NbWO4 (Cm)

The starting structure is that of WS2 (R3m), with half of the W replaced by Nb and S replaced by O in one ordered arrangement.

Method
Structure relaxed by PBE+D3(BJ) in the program GPAW.

Computing times, on virtual CPUs of a shared server
Method | k-points | One run
PBE+D3(BJ) (GPAW) | 13×8×13 | 5 min on 8 CPUs
One run is the wall time to compute the 6-atom cell from scratch, at fixed geometry with those k-points, plus any analysis of its bands, orbitals and charges, which differs between methods.

The density of states is a broadened average over interpolated bands, and can be 20% or more from the value at the Fermi level itself.

Properties
Property | PBE+D3(BJ)
Formation energy (eV/atom) | −2.090
Volume per atom (Å³) | 11.89
Density of states at E_F (states/eV per atom) | 0.34

It has no band gap in PBE+D3(BJ), and the states at the Fermi level are mainly Nb d, W d and O p.

Structure
The crystal is monoclinic (Cm). Its primitive cell in JSON:
{"lattice_angstrom": [[0.0, 2.8895, 0.0], [-0.7112, 0.0, 4.9774], [4.9843, -1.4448, -0.1538]], "species": ["O", "O", "O", "O", "Nb", "W"], "fractional": [[0.8774, 0.2843, 0.7547], [0.1209, 0.3674, 0.2418], [0.3775, 0.7991, 0.755], [0.6202, 0.8816, 0.2403], [0.499, 0.4965, 0.9979], [0.999, 0.0025, 0.998]]}